Relaxed structures: La4NS3Cl3

In La4NS3Cl3, one N atom in 4 was replaced by C, O or Si. All runs used one cell of 44 atoms, in which the atoms and the lattice relaxed.

La4NS3Cl3 (P63mc), relaxed in r2SCAN:
{"group": "P6_3mc", "cell": {"a": 9.455, "c": 7.031}, "sites": [["Cl", "6c", 0.1311, 0.2623, 0.9331], ["La", "2b", "1/3", "2/3", 0], ["La", "6c", 0.2011, 0.4022, 0.542], ["N", "2b", "1/3", "2/3", 0.6559], ["S", "6c", 0.0629, 0.5315, 0.2611]]}

La4NS3Cl3 (P63mc), relaxed in PBEsol:
{"group": "P6_3mc", "cell": {"a": 9.312, "c": 6.94}, "sites": [["Cl", "6c", 0.1324, 0.2648, 0.0661], ["La", "2b", "1/3", "2/3", 0.0007], ["La", "6c", 0.2003, 0.4006, 0.4585], ["N", "2b", "1/3", "2/3", 0.345], ["S", "6c", 0.0605, 0.5303, 0.7388]]}

La4NS3Cl3 (P63mc), relaxed in r2SCAN+D3(BJ)-ATM:
{"group": "P6_3mc", "cell": {"a": 9.413, "c": 7.001}, "sites": [["Cl", "6c", 0.1306, 0.2612, 0.0664], ["La", "2b", "1/3", "2/3", 0.0004], ["La", "6c", 0.2007, 0.4015, 0.458], ["N", "2b", "1/3", "2/3", 0.3443], ["S", "6c", 0.0618, 0.5309, 0.7393]]}

C substituting for N in La4NS3Cl3 (P63mc), 1 in 4, spin-polarized, relaxed in r2SCAN:
{"group": "P3m1", "cell": {"a": 9.462, "c": 14.106}, "sites": [["C", "1b", "1/3", "2/3", 0.1694], ["Cl", "3d", 0.1313, 0.2626, 0.5328], ["Cl", "3d", 0.1315, 0.263, 0.0337], ["Cl", "3d", 0.2616, 0.1308, 0.2855], ["Cl", "3d", 0.2618, 0.1309, 0.7836], ["La", "1b", "1/3", "2/3", 0.4987], ["La", "1b", "1/3", "2/3", 0.9931], ["La", "1c", "2/3", "1/3", 0.2513], ["La", "1c", "2/3", "1/3", 0.751], ["La", "3d", 0.1986, 0.3972, 0.2309], ["La", "3d", 0.2009, 0.4019, 0.7274], ["La", "3d", 0.4022, 0.2011, 0.9795], ["La", "3d", 0.4029, 0.2014, 0.4801], ["N", "1b", "1/3", "2/3", 0.6709], ["N", "1c", "2/3", "1/3", 0.423], ["N", "1c", "2/3", "1/3", 0.9229], ["S", "3d", 0.0602, 0.5301, 0.8671], ["S", "3d", 0.0615, 0.5308, 0.3697], ["S", "3d", 0.5317, 0.0634, 0.6198], ["S", "3d", 0.5318, 0.0637, 0.1203]]}

C substituting for N in La4NS3Cl3 (P63mc), 1 in 4, spin-polarized, relaxed in PBEsol:
{"group": "P3m1", "cell": {"a": 9.314, "c": 13.927}, "sites": [["C", "1b", "1/3", "2/3", 0.1695], ["Cl", "3d", 0.1326, 0.2652, 0.5323], ["Cl", "3d", 0.1331, 0.2662, 0.0332], ["Cl", "3d", 0.2639, 0.132, 0.7834], ["Cl", "3d", 0.2645, 0.1322, 0.2852], ["La", "1b", "1/3", "2/3", 0.499], ["La", "1b", "1/3", "2/3", 0.9935], ["La", "1c", "2/3", "1/3", 0.2521], ["La", "1c", "2/3", "1/3", 0.7516], ["La", "3d", 0.198, 0.3959, 0.2308], ["La", "3d", 0.2001, 0.4002, 0.7276], ["La", "3d", 0.4006, 0.2003, 0.9797], ["La", "3d", 0.4011, 0.2006, 0.4804], ["N", "1b", "1/3", "2/3", 0.6713], ["N", "1c", "2/3", "1/3", 0.4235], ["N", "1c", "2/3", "1/3", 0.9234], ["S", "3d", 0.0575, 0.5288, 0.867], ["S", "3d", 0.0592, 0.5296, 0.3695], ["S", "3d", 0.5305, 0.061, 0.1203], ["S", "3d", 0.5305, 0.061, 0.6199]]}

C substituting for N in La4NS3Cl3 (P63mc), 1 in 4, spin-polarized, relaxed in r2SCAN+D3(BJ)-ATM:
{"group": "P3m1", "cell": {"a": 9.42, "c": 14.046}, "sites": [["C", "1b", "1/3", "2/3", 0.1695], ["Cl", "3d", 0.1307, 0.2614, 0.5326], ["Cl", "3d", 0.131, 0.262, 0.0334], ["Cl", "3d", 0.2603, 0.1302, 0.2853], ["Cl", "3d", 0.2605, 0.1302, 0.7834], ["La", "1b", "1/3", "2/3", 0.499], ["La", "1b", "1/3", "2/3", 0.9933], ["La", "1c", "2/3", "1/3", 0.2515], ["La", "1c", "2/3", "1/3", 0.7513], ["La", "3d", 0.1983, 0.3966, 0.2308], ["La", "3d", 0.2006, 0.4011, 0.7274], ["La", "3d", 0.4015, 0.2007, 0.9794], ["La", "3d", 0.4021, 0.2011, 0.48], ["N", "1b", "1/3", "2/3", 0.671], ["N", "1c", "2/3", "1/3", 0.423], ["N", "1c", "2/3", "1/3", 0.923], ["S", "3d", 0.0591, 0.5295, 0.8673], ["S", "3d", 0.0605, 0.5303, 0.3699], ["S", "3d", 0.5312, 0.0624, 0.62], ["S", "3d", 0.5313, 0.0626, 0.1205]]}

O substituting for N in La4NS3Cl3 (P63mc), 1 in 4, relaxed in r2SCAN:
{"group": "P3m1", "cell": {"a": 9.43, "c": 14.097}, "sites": [["Cl", "3d", 0.1303, 0.2607, 0.0341], ["Cl", "3d", 0.1317, 0.2634, 0.5324], ["Cl", "3d", 0.2584, 0.1292, 0.2835], ["Cl", "3d", 0.2632, 0.1316, 0.7836], ["La", "1b", "1/3", "2/3", 0.5005], ["La", "1b", "1/3", "2/3", 0.9983], ["La", "1c", "2/3", "1/3", 0.251], ["La", "1c", "2/3", "1/3", 0.7506], ["La", "3d", 0.199, 0.398, 0.2302], ["La", "3d", 0.2009, 0.4018, 0.7284], ["La", "3d", 0.4015, 0.2007, 0.9791], ["La", "3d", 0.4021, 0.201, 0.4795], ["N", "1b", "1/3", "2/3", 0.6717], ["N", "1c", "2/3", "1/3", 0.4208], ["N", "1c", "2/3", "1/3", 0.9233], ["O", "1b", "1/3", "2/3", 0.1726], ["S", "3d", 0.0635, 0.5317, 0.3676], ["S", "3d", 0.0635, 0.5317, 0.8697], ["S", "3d", 0.5283, 0.0565, 0.1203], ["S", "3d", 0.5312, 0.0623, 0.6193]]}

O substituting for N in La4NS3Cl3 (P63mc), 1 in 4, relaxed in PBEsol:
{"group": "P3m1", "cell": {"a": 9.285, "c": 13.919}, "sites": [["Cl", "3d", 0.1318, 0.2635, 0.0339], ["Cl", "3d", 0.1333, 0.2665, 0.5317], ["Cl", "3d", 0.2607, 0.1304, 0.2831], ["Cl", "3d", 0.2662, 0.1331, 0.7832], ["La", "1b", "1/3", "2/3", 0.5011], ["La", "1b", "1/3", "2/3", 0.9986], ["La", "1c", "2/3", "1/3", 0.2513], ["La", "1c", "2/3", "1/3", 0.751], ["La", "3d", 0.1984, 0.3968, 0.2303], ["La", "3d", 0.2001, 0.4002, 0.7286], ["La", "3d", 0.3999, 0.1999, 0.9791], ["La", "3d", 0.4005, 0.2002, 0.4798], ["N", "1b", "1/3", "2/3", 0.6722], ["N", "1c", "2/3", "1/3", 0.4211], ["N", "1c", "2/3", "1/3", 0.9237], ["O", "1b", "1/3", "2/3", 0.1731], ["S", "3d", 0.061, 0.5305, 0.3675], ["S", "3d", 0.0612, 0.5306, 0.8698], ["S", "3d", 0.5272, 0.0543, 0.1202], ["S", "3d", 0.5299, 0.0599, 0.6192]]}

O substituting for N in La4NS3Cl3 (P63mc), 1 in 4, relaxed in r2SCAN+D3(BJ)-ATM:
{"group": "P3m1", "cell": {"a": 9.391, "c": 14.033}, "sites": [["Cl", "3d", 0.1297, 0.2594, 0.0338], ["Cl", "3d", 0.131, 0.2621, 0.5323], ["Cl", "3d", 0.2573, 0.1287, 0.2833], ["Cl", "3d", 0.2619, 0.131, 0.7834], ["La", "1b", "1/3", "2/3", 0.5005], ["La", "1b", "1/3", "2/3", 0.9988], ["La", "1c", "2/3", "1/3", 0.2509], ["La", "1c", "2/3", "1/3", 0.7507], ["La", "3d", 0.1987, 0.3973, 0.2302], ["La", "3d", 0.2006, 0.4011, 0.7284], ["La", "3d", 0.4008, 0.2004, 0.979], ["La", "3d", 0.4014, 0.2007, 0.4793], ["N", "1b", "1/3", "2/3", 0.6718], ["N", "1c", "2/3", "1/3", 0.4207], ["N", "1c", "2/3", "1/3", 0.9232], ["O", "1b", "1/3", "2/3", 0.1729], ["S", "3d", 0.0623, 0.5312, 0.3679], ["S", "3d", 0.0626, 0.5313, 0.8699], ["S", "3d", 0.5278, 0.0555, 0.1204], ["S", "3d", 0.5307, 0.0614, 0.6195]]}

Si substituting for N in La4NS3Cl3 (P63mc), 1 in 4, spin-polarized, relaxed in r2SCAN:
{"group": "P3m1", "cell": {"a": 9.55, "c": 14.258}, "sites": [["Cl", "3d", 0.1299, 0.2599, 0.0371], ["Cl", "3d", 0.1318, 0.2635, 0.5295], ["Cl", "3d", 0.2623, 0.1312, 0.7832], ["Cl", "3d", 0.2674, 0.1337, 0.2925], ["La", "1b", "1/3", "2/3", 0.4962], ["La", "1b", "1/3", "2/3", 0.9637], ["La", "1c", "2/3", "1/3", 0.2511], ["La", "1c", "2/3", "1/3", 0.7558], ["La", "3d", 0.1888, 0.3776, 0.2419], ["La", "3d", 0.2004, 0.4007, 0.7214], ["La", "3d", 0.4035, 0.2017, 0.9834], ["La", "3d", 0.4071, 0.2036, 0.4845], ["N", "1b", "1/3", "2/3", 0.6678], ["N", "1c", "2/3", "1/3", 0.427], ["N", "1c", "2/3", "1/3", 0.9245], ["S", "3d", 0.0526, 0.5263, 0.8578], ["S", "3d", 0.0622, 0.5311, 0.3707], ["S", "3d", 0.5324, 0.0648, 0.6201], ["S", "3d", 0.5359, 0.0718, 0.1217], ["Si", "1b", "1/3", "2/3", 0.1545]]}

Si substituting for N in La4NS3Cl3 (P63mc), 1 in 4, spin-polarized, relaxed in PBEsol:
{"group": "P3m1", "cell": {"a": 9.394, "c": 14.076}, "sites": [["Cl", "3d", 0.1317, 0.2635, 0.0367], ["Cl", "3d", 0.133, 0.2659, 0.5287], ["Cl", "3d", 0.2641, 0.1321, 0.7835], ["Cl", "3d", 0.2713, 0.1356, 0.2923], ["La", "1b", "1/3", "2/3", 0.4964], ["La", "1b", "1/3", "2/3", 0.9624], ["La", "1c", "2/3", "1/3", 0.2525], ["La", "1c", "2/3", "1/3", 0.7567], ["La", "3d", 0.1882, 0.3765, 0.2414], ["La", "3d", 0.1994, 0.3987, 0.7213], ["La", "3d", 0.4018, 0.2009, 0.9843], ["La", "3d", 0.4052, 0.2026, 0.4848], ["N", "1b", "1/3", "2/3", 0.6683], ["N", "1c", "2/3", "1/3", 0.4272], ["N", "1c", "2/3", "1/3", 0.9258], ["S", "3d", 0.0487, 0.5244, 0.8574], ["S", "3d", 0.0606, 0.5303, 0.3702], ["S", "3d", 0.5313, 0.0625, 0.6202], ["S", "3d", 0.5339, 0.0678, 0.1224], ["Si", "1b", "1/3", "2/3", 0.1531]]}

Si substituting for N in La4NS3Cl3 (P63mc), 1 in 4, spin-polarized, relaxed in r2SCAN+D3(BJ)-ATM:
{"group": "P3m1", "cell": {"a": 9.506, "c": 14.194}, "sites": [["Cl", "3d", 0.1296, 0.2592, 0.0365], ["Cl", "3d", 0.1311, 0.2622, 0.5292], ["Cl", "3d", 0.2607, 0.1303, 0.7831], ["Cl", "3d", 0.2664, 0.1332, 0.2924], ["La", "1b", "1/3", "2/3", 0.4964], ["La", "1b", "1/3", "2/3", 0.9632], ["La", "1c", "2/3", "1/3", 0.2518], ["La", "1c", "2/3", "1/3", 0.7561], ["La", "3d", 0.1886, 0.3772, 0.2414], ["La", "3d", 0.1999, 0.3998, 0.7214], ["La", "3d", 0.4027, 0.2014, 0.9834], ["La", "3d", 0.4063, 0.2031, 0.4845], ["N", "1b", "1/3", "2/3", 0.6682], ["N", "1c", "2/3", "1/3", 0.427], ["N", "1c", "2/3", "1/3", 0.9249], ["S", "3d", 0.0506, 0.5253, 0.8582], ["S", "3d", 0.0615, 0.5307, 0.3707], ["S", "3d", 0.5319, 0.0638, 0.6203], ["S", "3d", 0.5351, 0.0703, 0.1223], ["Si", "1b", "1/3", "2/3", 0.1538]]}
